Co3Ge2SeS (R3m)

This crystal was derived from Co3Ge2Se2 (R-3m; itself made from Co3Sn2S2 by substitution) by replacing 50% of the Se by S in an ordered pattern.

How was it computed?
We optimised the atoms and lattice with plane-wave PBEsol in Quantum ESPRESSO, keeping the symmetry. We then ran r2SCAN (VASP) on the result. For comparison we relaxed it with the machine-learned potential PET-OMat-S.

Computing times, on virtual CPUs of a shared server
Method | k-points | One run
PBEsol (Quantum ESPRESSO) | 10×10×10 | 66 s on 8 CPUs
r2SCAN (VASP) | 10×10×10 | not given
PET-OMat-S | n/a | under 1 s on 1 CPU
One run is the wall time to compute the 7-atom cell from scratch, at fixed geometry with those k-points, plus any analysis of its bands, orbitals and charges, which differs between methods.

A machine-learned potential finds that this structure, once disturbed, distorts and gains at least 7 meV per atom. The density of states is a broadened average over interpolated bands, and can be 20% or more from the value at the Fermi level itself. The properties listed below are for a state with no moment on Co. The formation energy's elemental references include the S8 molecule.

Where are the atoms?
The crystal is trigonal (R3m). Its primitive cell in fractional coordinates:
a, b, c = 5.15, 5.15, 5.15 Å; α, β, γ = 59.64°, 59.64°, 59.64°
Co 0.4976 0.9951 0.9951
Co 0.9951 0.4976 0.9951
Co 0.9951 0.9951 0.4976
Ge 0.5088 0.5088 0.5088
Ge 0.9982 0.9982 0.9982
S 0.7095 0.7095 0.7095
Se 0.2957 0.2957 0.2957

What is known of its stability?
At 0 K, PET-OMat-S finds it unstable, with imaginary vibration at the zone centre (down to 66i cm⁻¹).

What does the calculation predict?
Property | PBEsol | PET-OMat-S | r2SCAN
Formation energy (eV/atom) | −0.253 | −0.194 | n/a
Volume per atom (Å³) | 13.68 | 14.47 | n/a
Bulk modulus (GPa) | n/a | 100 | n/a
Density of states within 0.4 eV of E_F (states/eV per atom) | 0.61 | n/a | 0.54

It has no band gap in PBEsol, and the states at the Fermi level are mainly Co d.